Relaxed structures: Sc5SiSe4

In Sc5SiSe4, a fraction x of the Se atoms was replaced by S. Every composition used one cell of 10 atoms with 4 of these sites, and the atoms and the lattice relaxed.

Sc5SiSe4 (I4/m), relaxed in HSE06 (our DFT code):
{"group": "I4/m", "cell": {"a": 8.641, "c": 5.431}, "sites": [["Sc", "2a", 0, 0, 0], ["Sc", "8h", 0.0945, 0.7152, 0.5], ["Se", "8h", 0.0967, 0.6968, 0], ["Si", "2b", 0, 0, 0.5]]}

Sc5SiSe4 (I4/m), relaxed in HSE12s (our DFT code):
{"group": "I4/m", "cell": {"a": 8.638, "c": 5.43}, "sites": [["Sc", "2a", 0, 0, 0], ["Sc", "8h", 0.0949, 0.715, 0.5], ["Se", "8h", 0.0966, 0.6967, 0], ["Si", "2b", 0, 0, 0.5]]}

Sc5SiSe4 (I4/m), relaxed in LDA (SIESTA):
{"group": "I4/m", "cell": {"a": 8.503, "c": 5.352}, "sites": [["Sc", "2a", 0, 0, 0], ["Sc", "8h", 0.096, 0.7133, 0.5], ["Se", "8h", 0.0965, 0.6974, 0], ["Si", "2b", 0, 0, 0.5]]}

Sc5SiSe3S (Cm), relaxed in PBEsol (our DFT code):
{"group": "Cm", "cell": {"a": 11.962, "b": 5.345, "c": 8.454, "beta": 134.82}, "sites": [["S", "2a", 0.3015, 0, 0.2041], ["Sc", "2a", 0.0101, 0, 0.0079], ["Sc", "2a", 0.0845, 0.5, 0.3757], ["Sc", "2a", 0.2133, 0, 0.8207], ["Sc", "2a", 0.2908, 0.5, 0.1942], ["Sc", "2a", 0.4016, 0, 0.6019], ["Se", "2a", 0.0991, 0, 0.4051], ["Se", "2a", 0.2008, 0.5, 0.7959], ["Se", "2a", 0.3993, 0.5, 0.599], ["Si", "2a", 0.499, 0, 0.9955]]}

Sc5SiSe3S (Cm), relaxed in HSE06 (our DFT code):
{"group": "Cm", "cell": {"a": 12.08, "b": 5.39, "c": 8.533, "beta": 134.77}, "sites": [["S", "2a", 0.3022, 0, 0.2051], ["Sc", "2a", 0.0101, 0, 0.0076], ["Sc", "2a", 0.0833, 0.5, 0.3716], ["Sc", "2a", 0.2171, 0, 0.8224], ["Sc", "2a", 0.2873, 0.5, 0.1918], ["Sc", "2a", 0.4027, 0, 0.6079], ["Se", "2a", 0.098, 0, 0.4045], ["Se", "2a", 0.1994, 0.5, 0.7943], ["Se", "2a", 0.4004, 0.5, 0.5986], ["Si", "2a", 0.4994, 0, 0.9962]]}

Sc5SiSe3S (Cm), relaxed in HSE12s (our DFT code):
{"group": "Cm", "cell": {"a": 12.077, "b": 5.389, "c": 8.531, "beta": 134.78}, "sites": [["S", "2a", 0.3024, 0, 0.2055], ["Sc", "2a", 0.01, 0, 0.0075], ["Sc", "2a", 0.0837, 0.5, 0.3722], ["Sc", "2a", 0.217, 0, 0.8225], ["Sc", "2a", 0.2874, 0.5, 0.1916], ["Sc", "2a", 0.4024, 0, 0.6075], ["Se", "2a", 0.0978, 0, 0.4044], ["Se", "2a", 0.1992, 0.5, 0.794], ["Se", "2a", 0.4006, 0.5, 0.5986], ["Si", "2a", 0.4994, 0, 0.9962]]}

Sc5SiSe2S2 (C2/m), relaxed in PBEsol (our DFT code):
{"group": "C2/m", "cell": {"a": 11.855, "b": 5.299, "c": 8.373, "beta": 134.84}, "sites": [["S", "4i", 0.2011, 0.5, 0.7974], ["Sc", "2a", 0, 0, 0], ["Sc", "4i", 0.0876, 0.5, 0.3886], ["Sc", "4i", 0.2109, 0, 0.8172], ["Se", "4i", 0.1024, 0, 0.4063], ["Si", "2b", 0, 0.5, 0]]}

Sc5SiSe2S2 (C2/m), relaxed in HSE06 (our DFT code):
{"group": "C2/m", "cell": {"a": 11.965, "b": 5.346, "c": 8.446, "beta": 134.76}, "sites": [["S", "4i", 0.1998, 0.5, 0.7959], ["Sc", "2a", 0, 0, 0], ["Sc", "4i", 0.0867, 0.5, 0.384], ["Sc", "4i", 0.2144, 0, 0.8192], ["Se", "4i", 0.1009, 0, 0.4059], ["Si", "2b", 0, 0.5, 0]]}

Sc5SiSe2S2 (C2/m), relaxed in HSE12s (our DFT code):
{"group": "C2/m", "cell": {"a": 11.962, "b": 5.345, "c": 8.443, "beta": 134.77}, "sites": [["S", "4i", 0.1996, 0.5, 0.7956], ["Sc", "2a", 0, 0, 0], ["Sc", "4i", 0.0872, 0.5, 0.3845], ["Sc", "4i", 0.2143, 0, 0.8194], ["Se", "4i", 0.1006, 0, 0.4058], ["Si", "2b", 0, 0.5, 0]]}

Sc5SiSe2S2 (C2/m), relaxed in LDA (SIESTA):
{"group": "C2/m", "cell": {"a": 11.758, "b": 5.257, "c": 8.305, "beta": 134.73}, "sites": [["S", "4i", 0.2014, 0.5, 0.7969], ["Sc", "2a", 0, 0, 0], ["Sc", "4i", 0.0865, 0.5, 0.388], ["Sc", "4i", 0.2125, 0, 0.8199], ["Se", "4i", 0.1022, 0, 0.4067], ["Si", "2b", 0, 0.5, 0]]}

Sc5SiSeS3 (Cm), relaxed in r2SCAN (our DFT code):
{"group": "Cm", "cell": {"a": 11.905, "b": 5.317, "c": 8.411, "beta": 134.95}, "sites": [["S", "2a", 0.2006, 0.5, 0.6017], ["S", "2a", 0.3026, 0, 0.3997], ["S", "2a", 0.3998, 0.5, 0.2037], ["Sc", "2a", 0.0972, 0.5, 0.8025], ["Sc", "2a", 0.206, 0, 0.5989], ["Sc", "2a", 0.2889, 0.5, 0.3836], ["Sc", "2a", 0.4112, 0, 0.2104], ["Sc", "2a", 0.4969, 0.5, 0.005], ["Se", "2a", 0.0996, 0, 0.7975], ["Si", "2a", 0.4972, 0, 0.9969]]}

Sc5SiSeS3 (Cm), relaxed in PBEsol (our DFT code):
{"group": "Cm", "cell": {"a": 11.747, "b": 5.253, "c": 8.302, "beta": 134.95}, "sites": [["S", "2a", 0.202, 0.5, 0.6027], ["S", "2a", 0.3021, 0, 0.3995], ["S", "2a", 0.3986, 0.5, 0.2021], ["Sc", "2a", 0.0981, 0.5, 0.7998], ["Sc", "2a", 0.2023, 0, 0.594], ["Sc", "2a", 0.2914, 0.5, 0.3872], ["Sc", "2a", 0.4109, 0, 0.2133], ["Sc", "2a", 0.4972, 0.5, 0.0057], ["Se", "2a", 0.1006, 0, 0.7995], ["Si", "2a", 0.4969, 0, 0.9962]]}

Sc5SiSeS3 (Cm), relaxed in HSE06 (our DFT code):
{"group": "Cm", "cell": {"a": 11.861, "b": 5.299, "c": 8.38, "beta": 134.94}, "sites": [["S", "2a", 0.2006, 0.5, 0.602], ["S", "2a", 0.303, 0, 0.3999], ["S", "2a", 0.3998, 0.5, 0.2041], ["Sc", "2a", 0.0971, 0.5, 0.8027], ["Sc", "2a", 0.2059, 0, 0.5986], ["Sc", "2a", 0.2886, 0.5, 0.383], ["Sc", "2a", 0.4117, 0, 0.2108], ["Sc", "2a", 0.4969, 0.5, 0.0053], ["Se", "2a", 0.0994, 0, 0.797], ["Si", "2a", 0.497, 0, 0.9966]]}

Sc5SiSeS3 (Cm), relaxed in HSE12s (our DFT code):
{"group": "Cm", "cell": {"a": 11.855, "b": 5.297, "c": 8.376, "beta": 134.94}, "sites": [["S", "2a", 0.2003, 0.5, 0.6018], ["S", "2a", 0.3032, 0, 0.3999], ["S", "2a", 0.4001, 0.5, 0.2046], ["Sc", "2a", 0.0975, 0.5, 0.803], ["Sc", "2a", 0.2059, 0, 0.5983], ["Sc", "2a", 0.2886, 0.5, 0.3834], ["Sc", "2a", 0.4113, 0, 0.2104], ["Sc", "2a", 0.497, 0.5, 0.0053], ["Se", "2a", 0.0993, 0, 0.7966], ["Si", "2a", 0.497, 0, 0.9966]]}

Sc5SiS4 (I4/m), relaxed in HSE12s (our DFT code):
{"group": "I4/m", "cell": {"a": 8.302, "c": 5.245}, "sites": [["S", "8h", 0.0992, 0.6976, 0], ["Sc", "2a", 0, 0, 0], ["Sc", "8h", 0.0979, 0.7035, 0.5], ["Si", "2b", 0, 0, 0.5]]}

Sc5SiS4 (I4/m), relaxed in LDA (SIESTA):
{"group": "I4/m", "cell": {"a": 8.156, "c": 5.156}, "sites": [["S", "8h", 0.1001, 0.6991, 0], ["Sc", "2a", 0, 0, 0], ["Sc", "8h", 0.0987, 0.7001, 0.5], ["Si", "2b", 0, 0, 0.5]]}
